Relaxed structures: Mn3SnN

Biaxial strain was applied to Mn3SnN in the (0001) plane. Positive strain is tensile. Indices refer to the conventional cell of the ordered crystal (R-3m). On the cubic axes of the simpler crystal in which Mn and Sn aren't told apart, (0001) is of the type {111}. The atoms and the rest of the lattice relaxed, so that the only stress is the imposed one.

Mn3SnN (R-3m), +0.5% biaxial strain in the (0001) plane, spin-polarized, relaxed in PBE (VASP):
{"group": "R-3m", "cell": {"a": 5.591, "c": 7.063}, "sites": [["Mn", "9e", 0, 0.5, 0], ["N", "3b", 0, 0, 0.5], ["Sn", "3a", 0, 0, 0]]}

Mn3SnN (R-3m), +1% biaxial strain in the (0001) plane, spin-polarized, relaxed in PBE (VASP):
{"group": "R-3m", "cell": {"a": 5.619, "c": 7.044}, "sites": [["Mn", "9e", 0, 0.5, 0], ["N", "3b", 0, 0, 0.5], ["Sn", "3a", 0, 0, 0]]}

Mn3SnN (R-3m), +1.5% biaxial strain in the (0001) plane, spin-polarized, relaxed in PBE (VASP):
{"group": "R-3m", "cell": {"a": 5.647, "c": 7.024}, "sites": [["Mn", "9e", 0, 0.5, 0], ["N", "3b", 0, 0, 0.5], ["Sn", "3a", 0, 0, 0]]}

Mn3SnN (R-3m), +1.5% biaxial strain in the (0001) plane, other dimensions held, spin-polarized, relaxed in PBE (VASP):
{"group": "R-3m", "cell": {"a": 5.647, "c": 7.081}, "sites": [["Mn", "9e", 0, 0.5, 0], ["N", "3b", 0, 0, 0.5], ["Sn", "3a", 0, 0, 0]]}
